Relaxed structures: AuCu

A uniaxial stress strained AuCu along [110]. Positive strain is tensile. The atoms and the rest of the lattice relaxed, so that the only stress is the imposed one.

AuCu (P4/mmm), relaxed in rVV10+SOC (our DFT code):
{"group": "P4/mmm", "cell": {"a": 2.887, "c": 3.663}, "sites": [["Au", "1d", 0.5, 0.5, 0.5], ["Cu", "1a", 0, 0, 0]]}

AuCu (P4/mmm), relaxed in HSEsol (our DFT code):
{"group": "P4/mmm", "cell": {"a": 2.791, "c": 3.662}, "sites": [["Au", "1d", 0.5, 0.5, 0.5], ["Cu", "1a", 0, 0, 0]]}

AuCu (P4/mmm), -1% uniaxial strain along [110], relaxed in r2SCAN (our DFT code):
{"group": "Cmmm", "cell": {"a": 3.972, "b": 4.014, "c": 3.637}, "sites": [["Au", "2c", 0, 0.5, 0.5], ["Cu", "2a", 0, 0, 0]]}

AuCu (P4/mmm), -1% uniaxial strain along [110], relaxed in PBEsol (VASP):
{"group": "Cmmm", "cell": {"a": 3.911, "b": 3.96, "c": 3.663}, "sites": [["Au", "2c", 0, 0.5, 0.5], ["Cu", "2a", 0, 0, 0]]}

AuCu (P4/mmm), -1% uniaxial strain along [110], relaxed in rVV10+SOC (our DFT code):
{"group": "Cmmm", "cell": {"a": 4.042, "b": 4.081, "c": 3.697}, "sites": [["Au", "2c", 0, 0.5, 0.5], ["Cu", "2a", 0, 0, 0]]}

AuCu (P4/mmm), -1% uniaxial strain along [110], relaxed in TPSS (VASP):
{"group": "Cmmm", "cell": {"a": 3.968, "b": 4.008, "c": 3.641}, "sites": [["Au", "2c", 0, 0.5, 0.5], ["Cu", "2a", 0, 0, 0]]}

AuCu (P4/mmm), -1% uniaxial strain along [110], relaxed in HSE06 (our DFT code):
{"group": "Cmmm", "cell": {"a": 3.951, "b": 4.002, "c": 3.74}, "sites": [["Au", "2c", 0, 0.5, 0.5], ["Cu", "2a", 0, 0, 0]]}

AuCu (P4/mmm), +1% uniaxial strain along [110], relaxed in r2SCAN (our DFT code):
{"group": "Cmmm", "cell": {"a": 4.012, "b": 4.052, "c": 3.577}, "sites": [["Au", "2c", 0, 0.5, 0.5], ["Cu", "2a", 0, 0, 0]]}

AuCu (P4/mmm), +1% uniaxial strain along [110], relaxed in PBEsol (VASP):
{"group": "Cmmm", "cell": {"a": 3.955, "b": 3.99, "c": 3.604}, "sites": [["Au", "2c", 0, 0.5, 0.5], ["Cu", "2a", 0, 0, 0]]}

AuCu (P4/mmm), +1% uniaxial strain along [110], relaxed in rVV10+SOC (our DFT code):
{"group": "Cmmm", "cell": {"a": 4.094, "b": 4.124, "c": 3.622}, "sites": [["Au", "2c", 0, 0.5, 0.5], ["Cu", "2a", 0, 0, 0]]}

AuCu (P4/mmm), +1% uniaxial strain along [110], relaxed in TPSS (VASP):
{"group": "Cmmm", "cell": {"a": 4.009, "b": 4.048, "c": 3.578}, "sites": [["Au", "2c", 0, 0.5, 0.5], ["Cu", "2a", 0, 0, 0]]}

AuCu (P4/mmm), +1% uniaxial strain along [110], relaxed in HSE06 (our DFT code):
{"group": "Cmmm", "cell": {"a": 3.975, "b": 4.031, "c": 3.704}, "sites": [["Au", "2c", 0, 0.5, 0.5], ["Cu", "2a", 0, 0, 0]]}

AuCu (P4/mmm), +2% uniaxial strain along [110], relaxed in r2SCAN (our DFT code):
{"group": "Cmmm", "cell": {"a": 4.092, "b": 4.119, "c": 3.442}, "sites": [["Au", "2c", 0, 0.5, 0.5], ["Cu", "2a", 0, 0, 0]]}

AuCu (P4/mmm), +2% uniaxial strain along [110], relaxed in PBEsol (VASP):
{"group": "Cmmm", "cell": {"a": 3.958, "b": 4.03, "c": 3.572}, "sites": [["Au", "2c", 0, 0.5, 0.5], ["Cu", "2a", 0, 0, 0]]}

AuCu (P4/mmm), +2% uniaxial strain along [110], relaxed in rVV10+SOC (our DFT code):
{"group": "Cmmm", "cell": {"a": 4.165, "b": 4.17, "c": 3.516}, "sites": [["Au", "2c", 0, 0.5, 0.5], ["Cu", "2a", 0, 0, 0]]}

AuCu (P4/mmm), +2% uniaxial strain along [110], relaxed in TPSS (VASP):
{"group": "Cmmm", "cell": {"a": 4.088, "b": 4.105, "c": 3.451}, "sites": [["Au", "2c", 0, 0.5, 0.5], ["Cu", "2a", 0, 0, 0]]}

AuCu (P4/mmm), +2% uniaxial strain along [110], relaxed in HSE06 (our DFT code) (doubtful: it relaxed to a cell whose proportions differ from the given one's by over 8%):
{"group": "Cmmm", "cell": {"a": 3.938, "b": 4.071, "c": 3.711}, "sites": [["Au", "2c", 0, 0.5, 0.5], ["Cu", "2a", 0, 0, 0]]}

AuCu (P4/mmm), +2% uniaxial strain along [110], relaxed in HSEsol (our DFT code) (doubtful: it relaxed to a cell whose proportions differ from the given one's by over 8%):
{"group": "Cmmm", "cell": {"a": 3.906, "b": 4.025, "c": 3.642}, "sites": [["Au", "2c", 0, 0.5, 0.5], ["Cu", "2a", 0, 0, 0]]}

AuCu (P4/mmm), +2% uniaxial strain along [110], other dimensions held, relaxed in r2SCAN (our DFT code):
{"group": "Cmmm", "cell": {"a": 4.012, "b": 4.092, "c": 3.608}, "sites": [["Au", "2c", 0, 0.5, 0.5], ["Cu", "2a", 0, 0, 0]]}

AuCu (P4/mmm), +2% uniaxial strain along [110], other dimensions held, relaxed in PBEsol (VASP):
{"group": "Cmmm", "cell": {"a": 3.95, "b": 4.03, "c": 3.64}, "sites": [["Au", "2c", 0, 0.5, 0.5], ["Cu", "2a", 0, 0, 0]]}

AuCu (P4/mmm), +2% uniaxial strain along [110], other dimensions held, relaxed in rVV10+SOC (our DFT code):
{"group": "Cmmm", "cell": {"a": 4.083, "b": 4.165, "c": 3.663}, "sites": [["Au", "2c", 0, 0.5, 0.5], ["Cu", "2a", 0, 0, 0]]}

AuCu (P4/mmm), +2% uniaxial strain along [110], other dimensions held, relaxed in TPSS (VASP):
{"group": "Cmmm", "cell": {"a": 4.008, "b": 4.088, "c": 3.61}, "sites": [["Au", "2c", 0, 0.5, 0.5], ["Cu", "2a", 0, 0, 0]]}

AuCu (P4/mmm), +2% uniaxial strain along [110], other dimensions held, relaxed in HSE06 (our DFT code):
{"group": "Cmmm", "cell": {"a": 3.991, "b": 4.071, "c": 3.717}, "sites": [["Au", "2c", 0, 0.5, 0.5], ["Cu", "2a", 0, 0, 0]]}
